Orthorhombic CuGe2SeTe2 from first principles

This crystal was built from SnGe2SeTe2 (Cm; itself made from GeTe by substitution) by replacing Sn by Cu.

VASP relaxed the cell in r2SCAN, with PBE PAW potentials (Cu, Ge_d, Se, Te), a 500 eV cutoff, Gaussian smearing of 0.1 eV. A copy was also relaxed with PBEsol (GPAW) and the machine-learned potential PET-OMat-S.

Computing times, on virtual CPUs of a shared Intel Xeon server
Method | k-points | One run
r2SCAN (VASP) | 9×9×9 | not given
r2SCAN (GPAW) | 9×9×9 | 8.8 min on 8 CPUs
PBEsol (GPAW) | 9×9×9 | 2.3 min on 8 CPUs
PET-OMat-S | n/a | under 1 s on 1 CPU
One run is the wall time to compute the 6-atom cell from scratch, at fixed geometry with those k-points, plus any analysis of its bands, orbitals and charges, which differs between methods.

The density of states is a broadened average over interpolated bands, and can be 20% or more from the value at the Fermi level itself.

Property | r2SCAN | PBEsol | PET-OMat-S
Formation energy (eV/atom) | −0.055 | −0.070 | −0.084
Volume per atom (Å³) | 25.74 | 23.59 | 25.93
Bulk modulus (GPa) | n/a | n/a | 30
Density of states at E_F (states/eV per atom) | 0.45 | 0.46 | n/a

It has no band gap in r2SCAN.

At 0 K, PET-OMat-S finds no imaginary vibration in a supercell of 24 atoms.

{"space_group": "Imm2 (No. 44)", "abc_angstrom": [4.056, 16.067, 4.739], "angles": [90, 90, 90], "sites": [["Ge", "4d", 0, 0.1551, 0.0253], ["Se", "2a", 0, 0, 0.8802], ["Cu", "2b", 0, 0.5, 0.1209], ["Te", "4d", 0, 0.3504, 0.9111]]}